Relaxed structures: Mo3Al

The amount of Fe in Mo3Al was varied, by putting it in place of one Mo atom in cells of 32, 16 and 8 atoms. In each cell the atoms and the lattice relaxed.

Mo3Al (Pm-3n), relaxed in AM05 (VASP):
{"group": "Pm-3n", "cell": {"a": 4.913}, "sites": [["Al", "2a", 0, 0, 0], ["Mo", "6c", 0, 0.5, 0.25]]}

Mo3Al (Pm-3n), relaxed in LAK (VASP):
{"group": "Pm-3n", "cell": {"a": 5.009}, "sites": [["Al", "2a", 0, 0, 0], ["Mo", "6c", 0, 0.5, 0.25]]}

Fe substituting for Mo in Mo3Al (Pm-3n), 4.17% Fe, relaxed in r2SCAN (our DFT code):
{"group": "I-4m2", "cell": {"a": 9.865, "c": 9.847}, "sites": [["Al", "8i", 0, 0.2503, 0.3744], ["Al", "8i", 0, 0.2535, 0.8723], ["Fe", "2d", 0, 0.5, 0.75], ["Mo", "2a", 0, 0, 0], ["Mo", "2b", 0, 0, 0.5], ["Mo", "2c", 0, 0.5, 0.25], ["Mo", "4e", 0, 0, 0.249], ["Mo", "4f", 0, 0.5, 0.5033], ["Mo", "16j", 0.1246, 0.2498, 0.124], ["Mo", "16j", 0.1248, 0.2502, 0.6245]]}

Fe substituting for Mo in Mo3Al (Pm-3n), 4.17% Fe, relaxed in PBEsol (our DFT code):
{"group": "I-4m2", "cell": {"a": 9.816, "c": 9.792}, "sites": [["Al", "8i", 0, 0.2502, 0.3744], ["Al", "8i", 0, 0.2534, 0.8724], ["Fe", "2d", 0, 0.5, 0.75], ["Mo", "2a", 0, 0, 0], ["Mo", "2b", 0, 0, 0.5], ["Mo", "2c", 0, 0.5, 0.25], ["Mo", "4e", 0, 0, 0.249], ["Mo", "4f", 0, 0.5, 0.5032], ["Mo", "16j", 0.1247, 0.2498, 0.124], ["Mo", "16j", 0.1249, 0.2501, 0.6245]]}

Fe substituting for Mo in Mo3Al (Pm-3n), 4.17% Fe, relaxed in HSE06 (our DFT code):
{"group": "I-4m2", "cell": {"a": 9.813, "c": 9.793}, "sites": [["Al", "8i", 0, 0.2505, 0.374], ["Al", "8i", 0, 0.2542, 0.8717], ["Fe", "2d", 0, 0.5, 0.75], ["Mo", "2a", 0, 0, 0], ["Mo", "2b", 0, 0, 0.5], ["Mo", "2c", 0, 0.5, 0.25], ["Mo", "4e", 0, 0, 0.2489], ["Mo", "4f", 0, 0.5, 0.5035], ["Mo", "16j", 0.1243, 0.2497, 0.1238], ["Mo", "16j", 0.125, 0.2499, 0.624]]}

Fe substituting for Mo in Mo3Al (Pm-3n), 8.33% Fe, relaxed in r2SCAN (our DFT code):
{"group": "I-42m", "cell": {"a": 6.96, "c": 9.798}, "sites": [["Al", "8i", 0.2462, 0.2462, 0.3788], ["Fe", "2b", 0, 0, 0.5], ["Mo", "2a", 0, 0, 0], ["Mo", "4e", 0, 0, 0.2514], ["Mo", "16j", 0.1255, 0.3741, 0.1267]]}

Fe substituting for Mo in Mo3Al (Pm-3n), 8.33% Fe, relaxed in PBEsol (our DFT code):
{"group": "I-42m", "cell": {"a": 6.926, "c": 9.743}, "sites": [["Al", "8i", 0.2463, 0.2463, 0.3786], ["Fe", "2b", 0, 0, 0.5], ["Mo", "2a", 0, 0, 0], ["Mo", "4e", 0, 0, 0.2515], ["Mo", "16j", 0.1253, 0.3743, 0.1266]]}

Fe substituting for Mo in Mo3Al (Pm-3n), 8.33% Fe, relaxed in HSE06 (our DFT code):
{"group": "I-42m", "cell": {"a": 6.923, "c": 9.747}, "sites": [["Al", "8i", 0.2454, 0.2454, 0.3799], ["Fe", "2b", 0, 0, 0.5], ["Mo", "2a", 0, 0, 0], ["Mo", "4e", 0, 0, 0.251], ["Mo", "16j", 0.1257, 0.3739, 0.1273]]}

Fe substituting for Mo in Mo3Al (Pm-3n), 16.7% Fe, relaxed in r2SCAN (our DFT code):
{"group": "P-4m2", "cell": {"a": 4.887, "c": 4.861}, "sites": [["Al", "2g", 0, 0.5, 0.2359], ["Fe", "1a", 0, 0, 0], ["Mo", "1d", 0, 0, 0.5], ["Mo", "4k", 0.2481, 0.5, 0.7438]]}

Fe substituting for Mo in Mo3Al (Pm-3n), 16.7% Fe, relaxed in PBEsol (our DFT code):
{"group": "P-4m2", "cell": {"a": 4.864, "c": 4.836}, "sites": [["Al", "2g", 0, 0.5, 0.2363], ["Fe", "1a", 0, 0, 0], ["Mo", "1d", 0, 0, 0.5], ["Mo", "4k", 0.2485, 0.5, 0.7439]]}

Fe substituting for Mo in Mo3Al (Pm-3n), 16.7% Fe, relaxed in AM05 (VASP):
{"group": "P-4m2", "cell": {"a": 4.857, "c": 4.829}, "sites": [["Al", "2g", 0, 0.5, 0.2365], ["Fe", "1a", 0, 0, 0], ["Mo", "1d", 0, 0, 0.5], ["Mo", "4k", 0.2486, 0.5, 0.7439]]}

Fe substituting for Mo in Mo3Al (Pm-3n), 16.7% Fe, relaxed in LAK (VASP):
{"group": "P-4m2", "cell": {"a": 4.947, "c": 4.919}, "sites": [["Al", "2g", 0, 0.5, 0.2346], ["Fe", "1a", 0, 0, 0], ["Mo", "1d", 0, 0, 0.5], ["Mo", "4k", 0.2475, 0.5, 0.7428]]}

Fe substituting for Mo in Mo3Al (Pm-3n), 16.7% Fe, relaxed in HSE06 (our DFT code):
{"group": "P-4m2", "cell": {"a": 4.858, "c": 4.841}, "sites": [["Al", "2g", 0, 0.5, 0.2327], ["Fe", "1a", 0, 0, 0], ["Mo", "1d", 0, 0, 0.5], ["Mo", "4k", 0.2478, 0.5, 0.7419]]}
